Crystal record: NiSnBi2 (P3m1)

This crystal was built from NiSnSb2 (P3m1; itself made from GaSb by substitution) by replacing Sb by Bi.

Method
VASP relaxed the cell in r2SCAN, with PBE PAW potentials (Ni, Sn_d, Bi_d), a 450 eV cutoff, Gaussian smearing of 0.1 eV. That geometry also served for the hybrid HSE06 (VASP). A copy was also relaxed with PBEsol (VASP) and the machine-learned potential MACE-MPA-0.

Computing times, on virtual CPUs of a shared Intel Xeon server
Method | k-points | One run
r2SCAN (VASP) | 11×11×5 | not given
PBEsol (VASP) | 11×11×5 | not given
rSCAN (GPAW) | 11×11×5 | 2.4 min on 8 CPUs
TASK (VASP) | 11×11×5 | not given
HSE06 (VASP) | 10×10×4 | not given
MACE-MPA-0 | n/a | under 1 s on 1 CPU
PBEsol+DMFT (w2dynamics) | 10×10×4 | not given
One run is the wall time to compute the 4-atom cell from scratch, at fixed geometry with those k-points, plus any analysis of its bands, orbitals and charges, which differs between methods. HSE06 (VASP) takes its exact exchange from every second k-point along each axis. DMFT's k-points and times are for primitive cells, which can have fewer atoms, and one run covers its bands and all the iterations of its loop.

The properties listed below are for a state with no moment on Ni. Optical values are for the mean permittivity over polarisations, from direct transitions, broadened by 0.1 eV or more, and lack excitons, local fields and phonons. They have a k-mesh of their own (20×20×10), which can leave them a few per cent off. Free electrons have Gaussian fillings of 0.2 eV here, and an assumed damping of 0.1 eV. In tests on known metals, the reflectance of orange or red light was typically 5 points off, but up to 30 in coloured ones such as copper and gold. In tests on known crystals, the index and extinction at 193 nm were typically 0.1 off, and at times 0.6. HSE06 tends to make a metal's bands too wide and its moments too large, so a GGA is often nearer to measurement. The density of states is a broadened average over interpolated bands, and can be 20% or more from the value at the Fermi level itself. The k-mesh alone can make changes of about 3% in the density of states, so its trend here is hardly resolved.

Structure
The crystal is trigonal (P3m1). Its primitive cell in POSCAR format:
NiSnBi2
1.0
4.2719 0 0
-2.136 3.6996 0
0 0 7.8285
Ni Sn Bi
1 1 2
Direct
0.6667 0.3333 0.9973
0 0 0.5238
0 0 0.9044
0.6667 0.3333 0.3243

Properties
Property | Method and value
Formation energy (eV/atom) | r2SCAN gives 0.279, PBEsol gives 0.280, MACE-MPA-0 gives 0.210
Volume per atom (Å³) | r2SCAN gives 30.93, PBEsol gives 30.17, MACE-MPA-0 gives 31.68
Reflectance at 589 nm (%) | r2SCAN gives 53.1, PBEsol gives 54.7
Refractive index at 589 nm | r2SCAN gives 2.60, PBEsol gives 2.68
Extinction coefficient at 193 nm | r2SCAN gives 1.78, PBEsol gives 1.81
Bulk modulus (GPa) | MACE-MPA-0 gives 40
Density of states within 0.4 eV of E_F (states/eV per atom) | r2SCAN gives 0.60, HSE06 gives 0.41, PBEsol gives 0.59

It has no band gap in r2SCAN, and the states at the Fermi level are mainly Ni d and Bi p. It has none in HSE06 either. Dynamical mean-field theory (PBEsol+DMFT in w2dynamics; U = 8.5 eV and J = 0.93 eV on Ni d) describes the paramagnet at 600 K. Such results depend on U and J. The paramagnet is a Fermi liquid. It has a mass enhancement of 1.3 and no large unscreened d moment.

Stability
At 0 K, MACE-MPA-0 finds no imaginary vibration in a supercell of 16 atoms. In r2SCAN it is unstable against its elements.